Relaxed structures: Ga2AlN3

The Al and Ga atoms of Ga2AlN3 were arranged in different patterns on the sites that they share. All patterns used one cell of 12 atoms with 6 of these sites, and the atoms and the lattice relaxed.

Ga2AlN3 (P3m1), P3m1 order with 33% unlike pairs, relaxed in PBEsol (VASP):
{"group": "P3m1", "cell": {"a": 3.158, "c": 15.376}, "sites": [["Al", "1b", "1/3", "2/3", 0.3366], ["Al", "1b", "1/3", "2/3", 0.6675], ["Ga", "1b", "1/3", "2/3", 0.0025], ["Ga", "1c", "2/3", "1/3", 0.1718], ["Ga", "1c", "2/3", "1/3", 0.5028], ["Ga", "1c", "2/3", "1/3", 0.8335], ["N", "1b", "1/3", "2/3", 0.1296], ["N", "1b", "1/3", "2/3", 0.46], ["N", "1b", "1/3", "2/3", 0.7909], ["N", "1c", "2/3", "1/3", 0.2993], ["N", "1c", "2/3", "1/3", 0.6302], ["N", "1c", "2/3", "1/3", 0.9606]]}

Ga2AlN3 (P3m1), P3m1 order with 17% unlike pairs, relaxed in PBEsol (VASP):
{"group": "P3m1", "cell": {"a": 3.158, "c": 15.367}, "sites": [["Al", "1b", "1/3", "2/3", 0.3328], ["Al", "1c", "2/3", "1/3", 0.1715], ["Ga", "1b", "1/3", "2/3", 0.0064], ["Ga", "1b", "1/3", "2/3", 0.6679], ["Ga", "1c", "2/3", "1/3", 0.4988], ["Ga", "1c", "2/3", "1/3", 0.8371], ["N", "1b", "1/3", "2/3", 0.134], ["N", "1b", "1/3", "2/3", 0.4563], ["N", "1b", "1/3", "2/3", 0.7952], ["N", "1c", "2/3", "1/3", 0.2949], ["N", "1c", "2/3", "1/3", 0.626], ["N", "1c", "2/3", "1/3", 0.9643]]}
